Relaxed structures: TiCo2Si

Films of TiCo2Si with (110) faces were cut to different thicknesses. Each has the bulk's composition, and bare surfaces. The in-plane lattice was held at the bulk's, and all atoms relaxed.

TiCo2Si (Fm-3m), spin-polarized, relaxed in r2SCAN:
{"group": "Fm-3m", "cell": {"a": 5.714}, "sites": [["Co", "8c", 0.25, 0.25, 0.25], ["Si", "4b", 0, 0, 0.5], ["Ti", "4a", 0, 0, 0]]}

The (110) surface of TiCo2Si (Fm-3m), 4.0 Å film, spin-polarized, relaxed in r2SCAN:
8
Lattice="4.0404 0 0 0 5.7139 0 0 0 15.0091" pbc="T T F"
Ti 2.02 2.857 6.377
Si 2.02 0 6.602
Co 0 1.27 6.652
Co 0 4.444 6.652
Co 2.02 1.587 8.357
Si 0 2.857 8.407
Co 2.02 4.127 8.357
Ti 0 0 8.632

The (110) surface of TiCo2Si (Fm-3m), 4.0 Å film, spin-polarized, relaxed in PBEsol:
8
Lattice="4.0183 0 0 0 5.6827 0 0 0 15.0091" pbc="T T F"
Ti 2.009 2.841 6.404
Si 2.009 0 6.574
Co 0 1.249 6.658
Co 0 4.434 6.658
Co 2.009 1.592 8.351
Si 0 2.841 8.436
Co 2.009 4.09 8.351
Ti 0 0 8.605

The (110) surface of TiCo2Si (Fm-3m), 6.0 Å film, spin-polarized, relaxed in r2SCAN:
12
Lattice="4.0404 0 0 0 5.7139 0 0 0 17.0183" pbc="T T F"
Ti 2.02 2.857 6.418
Si 2.02 0 6.523
Co 0 1.365 6.618
Co 0 4.349 6.618
Ti 0 0 8.509
Co 2.02 1.508 8.509
Si 0 2.857 8.509
Co 2.02 4.206 8.509
Co 0 1.365 10.4
Co 0 4.349 10.4
Si 2.02 0 10.495
Ti 2.02 2.857 10.6

The (110) surface of TiCo2Si (Fm-3m), 6.0 Å film, spin-polarized, relaxed in PBEsol:
12
Lattice="4.0183 0 0 0 5.6827 0 0 0 17.0183" pbc="T T F"
Ti 2.009 2.841 6.419
Si 2.009 0 6.525
Co 0 1.364 6.654
Co 0 4.319 6.654
Ti 0 0 8.509
Co 2.009 1.516 8.509
Si 0 2.841 8.509
Co 2.009 4.167 8.509
Co 0 1.364 10.364
Co 0 4.319 10.364
Si 2.009 0 10.493
Ti 2.009 2.841 10.599

The (110) surface of TiCo2Si (Fm-3m), 8.0 Å film, spin-polarized, relaxed in r2SCAN:
16
Lattice="4.0404 0 0 0 5.7139 0 0 0 19.0274" pbc="T T F"
Ti 2.02 2.857 6.398
Si 2.02 0 6.512
Co 0 1.35 6.612
Co 0 4.364 6.612
Ti 0 0 8.533
Co 2.02 1.462 8.477
Si 0 2.857 8.458
Co 2.02 4.252 8.477
Co 0 1.395 10.55
Ti 2.02 2.857 10.494
Co 0 4.319 10.55
Si 2.02 0 10.569
Co 2.02 1.507 12.415
Co 2.02 4.207 12.415
Si 0 2.857 12.515
Ti 0 0 12.63

The (110) surface of TiCo2Si (Fm-3m), 8.0 Å film, spin-polarized, relaxed in PBEsol:
16
Lattice="4.0183 0 0 0 5.6827 0 0 0 19.0274" pbc="T T F"
Ti 2.009 2.841 6.411
Si 2.009 0 6.524
Co 0 1.355 6.676
Co 0 4.327 6.676
Ti 0 0 8.53
Co 2.009 1.468 8.508
Si 0 2.841 8.475
Co 2.009 4.215 8.508
Co 0 1.373 10.52
Ti 2.009 2.841 10.497
Co 0 4.309 10.52
Si 2.009 0 10.553
Co 2.009 1.486 12.352
Co 2.009 4.197 12.352
Si 0 2.841 12.503
Ti 0 0 12.616
